Relaxed structures from a DFT study of interstitial B in Y3Al5O12 (Ia-3d)

They can include metastable forms and reference structures, such as a clean host or a free molecule. Learned potentials proposed many of the starting structures, and made any amorphous part.

A periodic cell (Al20BO48Y12, charge +2, net moment 1 μB), relaxed in HSE06:
81
Lattice="6.0052 6.0052 -6.0052 6.0052 6.0052 6.0052 6.0052 -6.0052 -6.0052" pbc="T T T"
Al 11.986 0.02 -11.974
O 11.659 0.597 -10.19
Al 10.543 -0.049 -8.99
Al 9.196 2.893 -8.983
Al 14.971 2.994 -8.978
O 13.224 2.385 -8.65
O 9.351 1.164 -8.45
Al 12.039 3.023 -7.519
O 8.449 3.364 -7.303
O 7.823 -0.37 -6.621
O 6.611 -4.199 -6.36
O 11.391 1.809 -6.419
O 12.634 4.217 -6.377
Al 9.027 -1.515 -6.017
Al 6.057 0.048 -6.022
Al 12.013 0.091 -6.012
Y 9.012 1.49 -6.004
Al 9.011 4.495 -6.037
Y 15.011 4.507 -6.011
Al 12.014 5.972 -6.027
O 6.653 1.824 -5.671
O 10.264 -0.396 -5.408
O 7.795 5.618 -5.409
O 13.779 6.401 -5.356
O 8.413 -2.643 -4.804
O 14.423 2.631 -4.785
O 9.604 3.357 -4.822
Y 6.071 -2.968 -4.528
Al 6.025 3.006 -4.516
Y 11.987 3.015 -4.522
O 6.386 -0.585 -4.235
O 12.345 0.718 -4.228
O 11.658 5.394 -4.229
O 8.651 1.21 -3.627
O 15.424 4.75 -3.602
O 9.387 7.223 -3.631
O 4.835 2.371 -3.368
O 7.229 3.61 -3.372
Y 4.541 0.03 -3.012
Al 7.517 0.003 -3.013
Y 10.49 0.008 -2.986
Al 3.034 2.979 -3.021
Al 9.012 2.992 -3.036
Y 13.535 5.835 -2.987
Y 7.53 6 -3.022
Al 10.539 6.037 -3.033
O 4.826 -2.37 -2.662
O 13.24 3.583 -2.651
O 10.789 2.408 -2.632
O 8.629 -1.207 -2.39
O 2.656 1.19 -2.414
O 9.419 4.803 -2.436
O 11.722 6.696 -1.872
O 6.376 0.603 -1.804
O 5.676 5.36 -1.741
Y 6.03 2.98 -1.545
Al 12.024 2.988 -1.519
Y 12.012 9.085 -1.48
O 8.391 2.652 -1.216
O 3.625 3.354 -1.224
O 9.596 8.64 -1.201
O 4.218 -0.387 -0.643
O 10.197 0.378 -0.577
O 7.817 6.324 -0.575
O 11.465 4.257 -0.421
Y 9.216 4.518 -0.188
Y 2.962 1.475 -0.033
Al 8.99 1.517 0.02
Al 9.013 7.505 0.012
O 5.334 1.752 0.29
O 11.403 10.217 0.364
O 6.704 4.182 0.612
O 10.275 6.394 0.569
O 9.652 2.678 1.199
Al 5.702 2.881 1.489
B 7.333 4.169 1.949
O 8.574 4.822 2.222
O 7.258 2.776 2.445
O 4.705 3.571 2.69
Al 7.416 6.11 3.032
O 6.344 5.486 4.277

A periodic cell (Al20BO48Y12, charge +1), relaxed in HSE06:
81
Lattice="6.0052 6.0052 -6.0052 6.0052 6.0052 6.0052 6.0052 -6.0052 -6.0052" pbc="T T T"
O 11.657 0.635 -10.236
Al 10.538 -0.018 -9.042
Al 9.001 2.849 -8.988
Al 14.958 2.999 -8.947
O 13.181 2.45 -8.665
O 9.434 1.171 -8.38
Al 11.978 3.076 -7.54
O 8.432 3.402 -7.266
O 7.827 -0.363 -6.582
O 6.642 -4.221 -6.374
O 11.394 1.852 -6.416
O 12.607 4.243 -6.383
Al 12.061 0.155 -6.14
Al 6.003 -5.991 -6.003
Al 9.049 -1.509 -6.001
Al 6.047 0.014 -5.973
Y 9.039 1.498 -6.019
Al 9.027 4.514 -6.024
Y 15.016 4.528 -5.987
O 6.632 1.798 -5.615
O 10.31 -0.389 -5.453
O 7.81 5.638 -5.414
O 13.802 6.386 -5.407
O 8.416 -2.626 -4.788
O 14.414 2.648 -4.757
O 9.62 3.36 -4.824
Y 6.017 -2.999 -4.52
Al 6.025 3.009 -4.475
Y 12.016 3.032 -4.516
O 12.377 0.648 -4.273
O 6.381 -0.6 -4.201
O 11.67 5.416 -4.205
O 8.675 1.183 -3.655
O 15.399 4.783 -3.606
O 9.371 7.215 -3.602
O 7.242 3.597 -3.357
O 4.82 2.399 -3.343
O 13.198 8.129 -3.151
Y 10.503 -0.075 -3.046
Y 4.544 0.023 -2.988
Al 7.522 0.015 -3
Al 3.035 3.005 -3.004
Al 9.027 2.959 -3.045
Y 7.521 6.001 -3.045
Al 10.522 6.012 -3.013
Y 13.525 5.924 -2.924
O 4.721 -2.343 -2.679
O 10.825 2.384 -2.657
O 13.249 3.571 -2.633
O 9.403 4.766 -2.476
O 8.625 -1.195 -2.372
O 2.676 1.171 -2.406
O 6.369 0.635 -1.804
O 5.671 5.419 -1.826
O 11.583 6.552 -1.722
Y 6.041 3.011 -1.485
Al 12.04 2.965 -1.518
Y 11.987 9.014 -1.41
O 8.451 2.609 -1.266
O 3.627 3.354 -1.213
O 9.615 8.683 -1.145
O 7.866 6.518 -0.737
O 4.239 -0.344 -0.599
O 10.229 0.374 -0.587
O 11.477 4.2 -0.382
Y 9.241 4.557 -0.261
Al 6.031 0.013 0.008
Y 3.01 1.509 0.02
Al 9.004 1.512 -0.008
Al 9.039 7.539 0.042
O 7 4.459 0.076
O 5.422 1.824 0.385
O 11.43 10.237 0.409
O 10.239 6.375 0.664
O 9.552 2.683 1.208
B 7.12 4.3 1.426
Al 5.901 2.757 1.784
O 8.298 4.793 2.118
O 4.683 3.509 2.778
Al 7.432 6.125 3.031
O 6.351 5.435 4.216

A periodic cell (Al20BO48Y12, net moment 1 μB), relaxed in HSE06:
81
Lattice="6.0052 6.0052 -6.0052 6.0052 6.0052 6.0052 6.0052 -6.0052 -6.0052" pbc="T T T"
O 11.633 0.592 -10.25
Al 10.47 -0.039 -9.088
Al 9.037 2.956 -8.996
O 13.243 2.403 -8.667
O 9.341 1.161 -8.472
Al 12.03 3.033 -7.555
O 8.407 3.334 -7.197
O 7.766 -0.361 -6.63
O 11.24 1.852 -6.573
O 6.619 -4.246 -6.39
O 12.677 4.21 -6.389
Al 11.877 0.023 -6.195
Al 8.952 -1.501 -6.002
Y 8.982 1.486 -5.995
Al 9.008 4.479 -5.993
Y 15.016 4.511 -6.015
O 6.583 1.78 -5.634
O 10.163 -0.378 -5.447
O 7.813 5.637 -5.407
O 13.806 6.361 -5.403
O 8.399 -2.643 -4.785
O 9.544 3.359 -4.753
O 14.132 2.345 -4.748
O 12.059 0.864 -4.603
Y 6.016 -3.02 -4.541
Al 5.983 2.997 -4.51
Y 11.803 3.149 -4.541
O 6.416 -0.601 -4.234
O 11.626 5.431 -4.195
O 15.349 4.714 -3.669
O 8.66 1.208 -3.592
O 9.379 7.221 -3.559
O 4.741 2.407 -3.409
O 7.188 3.585 -3.359
O 13.216 8.407 -3.372
Al 9.002 -2.991 -2.99
Y 4.576 -0.051 -3.019
Al 7.54 -0.008 -3.006
Y 10.566 0.031 -3.04
Al 8.974 2.996 -2.962
Y 7.496 5.989 -3.027
Al 10.492 6 -2.962
Y 13.493 5.979 -2.998
Al 3.004 2.974 -2.865
O 4.841 -2.395 -2.702
O 10.756 2.42 -2.611
O 13.246 3.641 -2.616
O 8.68 -1.206 -2.399
O 9.351 4.788 -2.388
O 2.951 1.169 -2.066
O 5.588 5.357 -1.875
O 6.392 0.597 -1.798
O 11.634 6.616 -1.782
Y 5.978 2.991 -1.507
Al 12.029 2.966 -1.525
Y 12.017 8.993 -1.5
O 8.359 2.643 -1.187
O 3.634 3.412 -1.175
O 9.576 8.639 -1.149
O 7.731 6.35 -0.723
O 10.205 0.349 -0.617
O 4.291 -0.474 -0.526
O 11.423 4.189 -0.378
Al 8.964 7.414 -0.053
Al 6.032 -0.003 -0.007
Al 9.004 1.497 -0.01
Al 11.999 5.98 -0.017
Y 3.1 1.491 0.103
Y 8.929 4.495 0.077
O 5.426 1.789 0.37
O 6.56 4.255 0.359
O 11.402 10.219 0.363
O 10.199 6.326 0.575
O 9.606 2.622 1.2
Al 6.007 3.023 1.506
B 7.322 7.192 1.891
O 8.722 4.71 2.542
O 4.788 3.6 2.65
Al 7.76 5.976 3.341
O 6.38 5.351 4.237
Al 6.005 6 6.001

A periodic cell (Al20BO48Y12, charge -1), relaxed in HSE06:
81
Lattice="6.0052 6.0052 -6.0052 6.0052 6.0052 6.0052 6.0052 -6.0052 -6.0052" pbc="T T T"
O 11.635 0.731 -10.333
Al 10.419 0.122 -9.22
Al 9.011 -2.985 -8.989
Al 8.986 3.023 -8.973
Al 15.01 3.004 -8.967
O 13.235 2.406 -8.607
O 9.288 1.257 -8.448
Al 12.003 2.951 -7.458
O 8.411 3.375 -7.159
O 7.808 -0.334 -6.56
O 6.642 -4.2 -6.385
O 12.608 4.213 -6.344
O 11.424 1.812 -6.239
Al 6.009 -5.987 -6.004
Al 9.009 -1.491 -5.968
Al 6.01 0.025 -5.955
Y 9.067 1.501 -5.988
Al 9.017 4.51 -5.955
Y 14.968 4.519 -5.985
Al 12 6.013 -5.983
O 6.577 1.812 -5.587
O 7.802 5.653 -5.366
O 13.761 6.429 -5.411
O 10.242 -0.397 -5.329
O 8.402 -2.635 -4.764
O 14.408 2.637 -4.754
O 9.671 3.378 -4.772
Y 6.014 -2.986 -4.483
Y 12.021 3.03 -4.461
Al 5.979 3.05 -4.409
O 6.379 -0.603 -4.183
O 11.627 5.426 -4.184
O 12.399 0.604 -4.122
O 15.196 4.883 -3.725
O 8.695 1.173 -3.594
O 9.357 7.221 -3.571
O 4.76 2.274 -3.364
O 7.354 3.483 -3.404
O 13.183 8.396 -3.276
Y 4.512 0.016 -2.971
Al 7.522 0 -2.986
Y 10.513 -0.021 -2.964
Al 9.051 2.992 -2.993
Y 7.484 6.042 -2.997
Al 10.489 6.014 -2.963
Y 13.47 6.038 -2.962
O 5.385 4.585 -2.801
O 4.802 -2.434 -2.599
O 10.814 2.406 -2.605
O 13.223 3.628 -2.603
O 8.638 -1.219 -2.372
O 9.37 4.804 -2.361
O 2.631 1.22 -2.342
O 6.392 0.583 -1.763
B 5.539 5.388 -1.724
O 11.611 6.61 -1.739
Y 6.109 2.976 -1.469
Al 12.023 3.019 -1.476
Y 12.002 9.006 -1.419
O 8.438 2.641 -1.202
O 3.575 3.399 -1.199
O 9.613 8.65 -1.162
O 4.213 -0.357 -0.576
O 10.201 0.37 -0.601
O 7.83 6.399 -0.525
O 11.425 4.221 -0.333
Y 3.003 1.521 0.003
Al 9.004 1.516 0.015
Y 9.009 4.513 0.016
Al 9.045 7.517 0.063
Al 6.107 5.961 0.166
O 5.369 1.802 0.399
O 11.395 10.243 0.409
O 6.744 4.167 0.572
O 10.228 6.348 0.644
O 9.591 2.652 1.234
Al 5.992 2.971 1.575
O 8.671 4.801 2.482
O 4.776 3.594 2.696
Al 7.526 5.997 3.078
O 6.375 5.386 4.264

A periodic cell (Al20BO48Y12, charge +2, net moment 1 μB), relaxed in HSE06:
81
Lattice="6.0052 6.0052 -6.0052 6.0052 6.0052 6.0052 6.0052 -6.0052 -6.0052" pbc="T T T"
O 11.367 0.896 -9.952
B 10.346 1.848 -9.541
Al 10.502 -0.293 -8.873
O 10.769 3.111 -8.804
O 9.451 1.163 -8.579
O 13.326 2.447 -8.575
Al 12.051 2.914 -7.492
O 8.411 3.351 -7.179
O 7.848 -0.329 -6.632
O 6.588 -4.24 -6.425
O 11.394 1.75 -6.375
O 12.548 4.208 -6.421
Al 9.08 -1.46 -6.037
Al 6.022 0.004 -6.002
Al 9.002 4.521 -5.976
Y 15.002 4.483 -6.01
Y 8.995 1.512 -5.872
O 6.614 1.795 -5.615
O 10.261 -0.335 -5.397
O 7.738 5.613 -5.394
O 13.79 6.33 -5.409
O 8.541 -2.541 -4.775
O 14.385 2.636 -4.8
O 9.61 3.391 -4.775
Y 6.395 -2.928 -4.582
Al 6.044 3.027 -4.482
Y 11.997 3.004 -4.515
O 6.396 -0.607 -4.186
O 12.39 0.629 -4.216
O 11.64 5.388 -4.22
O 8.653 1.214 -3.592
O 15.337 4.727 -3.621
O 9.462 7.248 -3.576
O 4.803 2.429 -3.369
O 7.243 3.597 -3.339
O 13.186 8.424 -3.325
Y 7.551 6.114 -3.052
Al 7.53 0 -2.971
Y 10.521 -0.007 -3.027
Y 4.533 0.194 -3.04
Al 9.016 3.029 -2.985
Al 14.976 2.988 -2.992
Al 10.529 5.998 -2.985
Y 13.464 5.958 -3.033
Al 9.08 9.022 -2.966
O 10.783 2.395 -2.654
O 13.197 3.619 -2.639
O 8.671 -1.194 -2.354
O 2.631 1.249 -2.403
O 9.381 4.812 -2.376
O 6.38 0.626 -1.788
O 11.673 6.594 -1.777
O 5.712 5.319 -1.748
Y 6.052 2.989 -1.463
Al 11.975 3.003 -1.521
Y 11.944 8.969 -1.458
O 8.46 2.644 -1.155
O 3.63 3.408 -1.239
O 9.668 8.648 -1.176
O 4.196 -0.393 -0.658
O 10.261 0.351 -0.584
O 7.824 6.372 -0.586
O 11.421 4.207 -0.348
Al 5.974 -0.012 -0.014
Al 8.993 1.429 -0.03
Y 9.035 4.542 -0.044
Al 6.051 5.996 0.032
Al 9.02 7.514 0.014
Y 2.988 1.512 0.075
O 5.412 1.781 0.384
O 6.656 4.207 0.421
O 11.433 10.281 0.418
O 10.244 6.386 0.613
O 9.59 2.439 1.36
Al 5.971 3.005 1.515
O 8.702 4.851 2.41
O 4.81 3.635 2.673
Al 7.52 6.061 2.984
Al 8.731 3.217 3.088
O 6.413 5.358 4.161
Al 6.057 5.978 5.841

A periodic cell (Al20BO48Y12, charge -1), relaxed in HSE06:
81
Lattice="6.0052 6.0052 -6.0052 6.0052 6.0052 6.0052 6.0052 -6.0052 -6.0052" pbc="T T T"
O 11.621 0.766 -10.314
Al 10.372 0.09 -9.282
Al 9.005 -3 -8.99
Al 8.995 3.021 -8.98
O 13.235 2.404 -8.608
O 9.318 1.247 -8.465
Al 12.008 2.964 -7.466
O 8.42 3.364 -7.169
O 7.825 -0.338 -6.568
O 6.643 -4.203 -6.381
O 11.411 1.818 -6.26
O 12.605 4.214 -6.341
Al 6.005 -5.982 -6
Al 9.063 -1.48 -5.987
Al 6.02 0.025 -5.952
Y 9.058 1.495 -5.97
Al 9.015 4.502 -5.96
Y 14.958 4.509 -6
Al 11.996 6.009 -5.973
O 6.588 1.818 -5.586
O 7.788 5.635 -5.373
O 13.759 6.425 -5.407
O 10.217 -0.369 -5.226
O 8.423 -2.625 -4.777
O 14.41 2.631 -4.754
O 9.663 3.376 -4.765
Y 6.028 -2.976 -4.482
Y 12.017 3.03 -4.455
Al 5.991 3.064 -4.413
O 6.389 -0.598 -4.182
O 11.627 5.424 -4.176
O 12.395 0.623 -4.121
O 15.181 4.855 -3.735
O 8.69 1.181 -3.57
O 9.365 7.223 -3.581
O 4.773 2.3 -3.356
O 7.358 3.45 -3.377
O 13.193 8.404 -3.294
Y 4.512 0.008 -2.978
Al 7.525 0 -2.98
Y 10.509 -0.021 -2.956
Al 9.054 2.981 -2.976
Y 7.479 5.993 -3.004
Al 10.486 6.018 -2.958
Y 13.463 6.035 -2.951
Al 9.008 9.001 -2.971
O 5.449 4.688 -2.878
O 4.806 -2.418 -2.603
O 10.813 2.406 -2.593
O 13.221 3.621 -2.603
O 8.633 -1.225 -2.363
O 2.637 1.208 -2.353
O 9.371 4.802 -2.358
O 6.384 0.584 -1.761
B 5.506 5.374 -1.69
O 11.615 6.613 -1.735
Y 6.09 2.927 -1.476
Al 12.025 3.02 -1.47
Y 12.005 9.011 -1.424
O 8.429 2.639 -1.187
O 3.57 3.359 -1.207
O 9.619 8.644 -1.166
O 4.212 -0.361 -0.568
O 10.199 0.369 -0.58
O 7.839 6.395 -0.485
O 11.431 4.227 -0.332
Y 2.995 1.516 0.014
Al 9.001 1.517 0.026
Y 9.003 4.517 0.019
Al 9.055 7.515 0.066
Al 6.076 6.009 0.16
O 5.378 1.798 0.399
O 11.393 10.248 0.406
O 6.701 4.18 0.504
O 10.245 6.354 0.655
O 9.59 2.66 1.233
Al 5.994 2.985 1.561
O 8.658 4.799 2.466
O 4.786 3.59 2.697
Al 7.521 5.998 3.071
O 6.376 5.387 4.261

A periodic cell (Al20BO48Y12, charge +3), relaxed in DD-RSH-CAM:
81
Lattice="6.0052 6.0052 -6.0052 6.0052 6.0052 6.0052 6.0052 -6.0052 -6.0052" pbc="T T T"
O 11.373 0.9 -9.936
B 10.351 1.845 -9.541
Al 10.5 -0.278 -8.878
O 10.786 3.083 -8.82
O 13.309 2.414 -8.652
O 9.457 1.165 -8.602
Al 12.066 2.883 -7.514
O 8.423 3.372 -7.165
O 7.84 -0.333 -6.616
O 11.426 1.735 -6.378
O 12.542 4.181 -6.44
O 6.595 -4.2 -6.339
Al 9.064 -1.473 -6.035
Al 8.993 4.539 -5.955
Y 15.01 4.477 -6.014
Al 11.994 5.976 -6.026
Y 8.989 1.511 -5.872
O 6.601 1.802 -5.617
O 10.244 -0.352 -5.402
O 7.76 5.697 -5.372
O 13.797 6.323 -5.433
O 8.511 -2.608 -4.806
O 14.404 2.631 -4.805
O 9.594 3.393 -4.77
Y 6.346 -2.8 -4.583
Al 6.05 3.035 -4.481
Y 12.002 2.998 -4.514
O 6.394 -0.581 -4.19
O 12.393 0.604 -4.213
O 11.647 5.4 -4.224
O 8.657 1.217 -3.578
O 15.337 4.727 -3.601
O 9.398 7.216 -3.592
O 4.816 2.441 -3.366
O 7.253 3.601 -3.332
O 13.191 8.458 -3.317
Y 4.536 0.213 -3.069
Al 7.534 0.007 -2.964
Y 10.521 -0.014 -3.022
Al 9.035 3.017 -2.978
Al 14.974 2.999 -3
Y 7.563 6.019 -2.964
Al 10.524 6.004 -3.006
Y 13.469 5.961 -3.034
Al 9.074 9.005 -2.972
O 10.799 2.405 -2.637
O 13.199 3.605 -2.635
O 8.663 -1.207 -2.39
O 2.642 1.251 -2.41
O 9.383 4.814 -2.376
O 6.372 0.613 -1.794
O 5.709 5.314 -1.757
O 11.664 6.599 -1.799
Y 6.07 2.982 -1.465
Al 11.992 3.002 -1.504
Y 11.939 8.978 -1.457
O 3.62 3.394 -1.231
O 9.64 8.642 -1.186
O 8.478 2.651 -1.143
O 4.194 -0.376 -0.627
O 10.262 0.35 -0.572
O 7.827 6.357 -0.594
O 11.424 4.226 -0.352
Al 9.005 1.432 -0.02
Y 3.075 1.514 -0.006
Y 9.037 4.537 -0.022
Al 6.038 5.987 0.046
Al 12.021 6.039 -0.029
Al 9.018 7.509 0.009
O 5.419 1.786 0.378
O 6.64 4.204 0.413
O 11.467 10.287 0.419
O 10.243 6.386 0.598
O 9.605 2.434 1.365
Al 5.98 3.006 1.516
O 8.716 4.854 2.426
O 4.799 3.602 2.665
Al 7.528 6.059 2.986
Al 8.735 3.224 3.106
O 6.417 5.404 4.174
Al 6.056 5.995 5.853

A periodic cell (Al20BO48Y12, charge +2, net moment 1 μB), relaxed in DD-RSH-CAM:
81
Lattice="6.0052 6.0052 -6.0052 6.0052 6.0052 6.0052 6.0052 -6.0052 -6.0052" pbc="T T T"
Al 11.988 0.02 -11.98
O 11.665 0.575 -10.192
Al 10.544 -0.049 -8.994
Al 9.2 2.889 -8.984
Al 14.974 2.991 -8.98
O 13.225 2.404 -8.654
O 9.354 1.163 -8.466
Al 12.04 3.023 -7.521
O 8.466 3.361 -7.302
O 7.823 -0.371 -6.606
O 6.601 -4.194 -6.357
O 11.404 1.815 -6.418
O 12.619 4.217 -6.378
Al 9.028 -1.516 -6.017
Al 6.057 0.046 -6.017
Al 12.013 0.102 -6.013
Y 9.008 1.491 -6.003
Al 9.015 4.495 -6.039
Y 15.01 4.508 -6.014
Al 12.013 5.973 -6.025
O 6.639 1.823 -5.671
O 10.261 -0.389 -5.425
O 7.8 5.62 -5.425
O 13.783 6.394 -5.371
O 8.423 -2.645 -4.809
O 14.441 2.635 -4.785
O 9.59 3.355 -4.824
Y 6.075 -2.967 -4.526
Al 6.026 3.005 -4.516
Y 11.985 3.013 -4.524
O 6.384 -0.571 -4.23
O 12.337 0.721 -4.228
O 11.662 5.403 -4.226
O 8.653 1.208 -3.613
O 15.423 4.749 -3.585
O 9.382 7.215 -3.617
O 4.839 2.38 -3.363
O 7.228 3.593 -3.372
Y 4.54 0.033 -3.012
Al 7.518 0.003 -3.011
Y 10.49 0.009 -2.985
Al 3.035 2.978 -3.021
Al 9.013 2.992 -3.036
Y 13.535 5.818 -2.976
Y 7.53 5.998 -3.025
Al 10.538 6.033 -3.035
O 4.826 -2.387 -2.664
O 13.237 3.573 -2.652
O 10.791 2.426 -2.634
O 8.633 -1.206 -2.408
O 2.653 1.189 -2.426
O 9.418 4.804 -2.439
O 11.718 6.674 -1.871
O 6.373 0.592 -1.806
O 5.678 5.374 -1.744
Y 6.036 2.978 -1.545
Al 12.023 2.99 -1.517
Y 12.007 9.08 -1.481
O 8.406 2.65 -1.215
O 3.612 3.352 -1.223
O 9.579 8.645 -1.199
O 4.218 -0.383 -0.631
O 10.195 0.376 -0.562
O 7.818 6.329 -0.561
O 11.469 4.253 -0.417
Y 9.223 4.519 -0.194
Y 2.964 1.475 -0.035
Al 8.991 1.515 0.022
Al 9.014 7.507 0.012
O 5.344 1.759 0.295
O 11.419 10.213 0.359
O 6.701 4.184 0.629
O 10.274 6.394 0.555
O 9.639 2.677 1.201
Al 5.711 2.886 1.487
B 7.328 4.173 1.959
O 8.561 4.824 2.225
O 7.252 2.798 2.45
O 4.706 3.545 2.687
Al 7.409 6.117 3.026
O 6.338 5.505 4.272

A periodic cell (Al20BO48Y12, charge +1), relaxed in DD-RSH-CAM:
81
Lattice="6.0052 6.0052 -6.0052 6.0052 6.0052 6.0052 6.0052 -6.0052 -6.0052" pbc="T T T"
O 11.662 0.617 -10.234
Al 10.539 -0.02 -9.042
Al 9.008 2.831 -8.981
Al 14.968 3.001 -8.944
O 13.188 2.473 -8.664
O 9.433 1.162 -8.389
Al 11.982 3.078 -7.54
O 8.451 3.395 -7.265
O 7.828 -0.364 -6.57
O 6.63 -4.219 -6.373
O 11.405 1.858 -6.417
O 12.591 4.244 -6.381
Al 12.067 0.168 -6.151
Al 9.05 -1.51 -6.003
Al 6.046 0.016 -5.975
Y 9.035 1.498 -6.008
Al 9.029 4.513 -6.026
Y 15.016 4.532 -5.985
O 6.614 1.799 -5.616
O 10.303 -0.384 -5.469
O 7.812 5.64 -5.434
O 13.799 6.385 -5.428
O 8.437 -2.63 -4.79
O 14.431 2.654 -4.755
O 9.605 3.361 -4.822
Y 6.028 -3.008 -4.516
Al 6.029 3.009 -4.473
Y 12.013 3.037 -4.514
O 12.367 0.647 -4.274
O 6.376 -0.59 -4.204
O 11.672 5.432 -4.198
O 8.675 1.18 -3.636
O 15.398 4.785 -3.594
O 9.372 7.209 -3.585
O 7.24 3.584 -3.35
O 4.826 2.412 -3.337
Y 10.499 -0.07 -3.052
O 13.195 8.125 -3.142
Y 4.547 0.026 -2.993
Al 7.515 0.014 -3.004
Al 3.037 3.007 -3.002
Al 9.026 2.957 -3.041
Y 7.523 6.005 -3.046
Al 10.519 6.004 -3.008
Y 13.522 5.914 -2.91
O 4.728 -2.36 -2.686
O 10.829 2.405 -2.659
O 13.248 3.556 -2.633
O 9.397 4.767 -2.479
O 8.629 -1.187 -2.392
O 2.676 1.162 -2.427
O 6.363 0.623 -1.808
O 5.674 5.44 -1.829
O 11.586 6.531 -1.725
Y 6.046 3.012 -1.48
Al 12.04 2.966 -1.516
Y 11.992 9.009 -1.403
O 8.466 2.614 -1.259
O 3.616 3.351 -1.211
O 9.607 8.693 -1.137
O 7.867 6.538 -0.73
O 4.235 -0.343 -0.59
O 10.224 0.372 -0.567
O 11.487 4.192 -0.371
Y 9.248 4.563 -0.261
Al 6.028 0.009 0.009
Al 12.007 0.016 -0.001
Y 3.01 1.508 0.022
Al 9.004 1.513 -0.005
Al 9.042 7.546 0.041
O 7.002 4.483 0.065
O 5.431 1.819 0.389
O 11.448 10.232 0.407
O 10.236 6.375 0.654
O 9.534 2.675 1.217
B 7.106 4.29 1.396
Al 5.906 2.742 1.789
O 8.252 4.79 2.099
O 4.694 3.48 2.79
Al 7.429 6.126 3.015
O 6.346 5.459 4.205

A periodic cell (Al20BO48Y12, net moment 1 μB), relaxed in DD-RSH-CAM:
81
Lattice="6.0052 6.0052 -6.0052 6.0052 6.0052 6.0052 6.0052 -6.0052 -6.0052" pbc="T T T"
O 11.638 0.576 -10.25
Al 10.471 -0.035 -9.091
Al 9.039 2.96 -8.997
O 13.245 2.42 -8.675
O 9.339 1.163 -8.49
Al 12.032 3.034 -7.564
O 8.427 3.334 -7.19
O 7.768 -0.357 -6.615
O 11.247 1.857 -6.588
O 6.598 -4.247 -6.386
O 12.663 4.206 -6.389
Al 11.869 0.028 -6.205
Al 8.951 -1.501 -6.002
Y 8.981 1.491 -5.998
Al 9.012 4.481 -5.988
Y 15.016 4.514 -6.019
Al 6.006 5.996 -6.006
O 6.565 1.783 -5.637
O 10.158 -0.374 -5.472
O 7.821 5.641 -5.419
O 13.806 6.358 -5.417
O 8.41 -2.644 -4.789
O 9.541 3.357 -4.758
O 14.118 2.309 -4.745
O 12.046 0.869 -4.624
Y 6.017 -3.019 -4.543
Al 5.981 2.996 -4.51
Y 11.804 3.151 -4.54
O 6.412 -0.584 -4.229
O 11.634 5.44 -4.188
O 15.346 4.72 -3.656
O 8.669 1.205 -3.578
O 9.378 7.22 -3.546
O 4.744 2.423 -3.401
O 7.188 3.568 -3.359
O 13.213 8.425 -3.365
Al 9.001 -2.987 -2.993
Y 4.577 -0.049 -3.018
Al 7.541 -0.004 -3.007
Y 10.576 0.037 -3.041
Al 8.979 2.996 -2.964
Y 7.497 5.988 -3.027
Al 10.493 6 -2.964
Y 13.495 5.979 -2.991
Al 3.013 2.98 -2.853
O 4.848 -2.403 -2.709
O 10.762 2.435 -2.612
O 13.255 3.626 -2.607
O 8.687 -1.198 -2.415
O 9.349 4.79 -2.409
O 2.944 1.165 -2.074
O 5.585 5.367 -1.879
O 6.389 0.579 -1.801
O 11.635 6.601 -1.783
Y 5.986 2.989 -1.506
Al 12.03 2.967 -1.522
Y 12.022 8.996 -1.497
O 8.379 2.646 -1.187
O 3.623 3.41 -1.171
O 9.556 8.644 -1.142
O 7.731 6.345 -0.72
O 10.201 0.347 -0.605
O 4.291 -0.467 -0.507
O 11.444 4.188 -0.372
Al 8.956 7.414 -0.055
Al 6.033 -0.004 -0.005
Al 9.001 1.496 -0.008
Al 11.997 5.981 -0.016
Y 3.112 1.488 0.106
Y 8.919 4.491 0.08
O 5.437 1.792 0.371
O 6.548 4.248 0.359
O 11.412 10.216 0.365
O 10.187 6.319 0.557
O 9.59 2.628 1.194
Al 6.006 3.022 1.51
B 7.302 7.165 1.884
O 8.737 4.712 2.574
O 4.79 3.588 2.653
Al 7.76 5.97 3.345
O 6.383 5.359 4.245

A periodic cell (Al20BO48Y12, charge -1), relaxed in DD-RSH-CAM:
81
Lattice="6.0052 6.0052 -6.0052 6.0052 6.0052 6.0052 6.0052 -6.0052 -6.0052" pbc="T T T"
O 11.637 0.72 -10.338
Al 10.42 0.107 -9.231
Al 9.001 -2.991 -8.988
Al 8.987 3.018 -8.977
O 13.237 2.413 -8.61
O 9.284 1.252 -8.487
Al 12.008 2.953 -7.461
O 8.427 3.366 -7.159
O 7.816 -0.328 -6.546
O 6.629 -4.197 -6.384
O 12.597 4.213 -6.343
O 11.436 1.822 -6.233
Al 6.007 -5.985 -6.006
Al 9.007 -1.489 -5.963
Al 6.01 0.025 -5.957
Y 9.075 1.503 -5.993
Al 9.018 4.508 -5.961
Y 14.958 4.519 -5.984
Al 12 6.016 -5.988
O 6.558 1.811 -5.594
O 7.806 5.653 -5.377
O 13.762 6.423 -5.431
O 10.24 -0.394 -5.334
O 8.417 -2.641 -4.767
O 14.419 2.636 -4.752
O 9.652 3.375 -4.774
Y 6.007 -2.988 -4.48
Y 12.013 3.041 -4.462
Al 5.981 3.042 -4.411
O 6.381 -0.591 -4.184
O 11.628 5.443 -4.185
O 12.395 0.591 -4.11
O 15.197 4.879 -3.724
O 8.699 1.167 -3.581
O 9.36 7.221 -3.557
O 4.76 2.293 -3.356
O 7.345 3.457 -3.397
O 13.179 8.408 -3.274
Y 4.518 0.019 -2.977
Al 7.523 -0.004 -2.987
Y 10.509 -0.023 -2.955
Al 9.043 2.991 -2.994
Al 10.492 6.014 -2.963
Y 13.466 6.045 -2.968
Y 7.501 6.055 -3.01
Al 9.008 9.009 -2.96
O 5.393 4.602 -2.784
O 4.805 -2.453 -2.602
O 10.81 2.426 -2.607
O 13.215 3.614 -2.606
O 8.64 -1.221 -2.385
O 2.632 1.212 -2.35
O 9.363 4.811 -2.382
O 6.388 0.57 -1.772
B 5.545 5.402 -1.72
O 11.615 6.595 -1.742
Y 6.115 2.971 -1.469
Al 12.02 3.02 -1.476
Y 12 9.004 -1.419
O 8.444 2.646 -1.2
O 3.551 3.403 -1.199
O 9.603 8.653 -1.156
O 4.212 -0.355 -0.564
O 10.194 0.367 -0.587
O 7.834 6.399 -0.493
O 11.438 4.219 -0.33
Y 3.006 1.519 -0.002
Al 8.998 1.517 0.011
Y 9.007 4.514 0.015
Al 9.048 7.519 0.066
Al 6.116 5.964 0.188
O 5.38 1.806 0.395
O 11.413 10.242 0.415
O 6.74 4.17 0.582
O 10.23 6.352 0.636
O 9.574 2.657 1.222
Al 5.996 2.971 1.574
O 8.672 4.801 2.502
O 4.779 3.58 2.696
Al 7.524 5.992 3.085
O 6.371 5.397 4.266
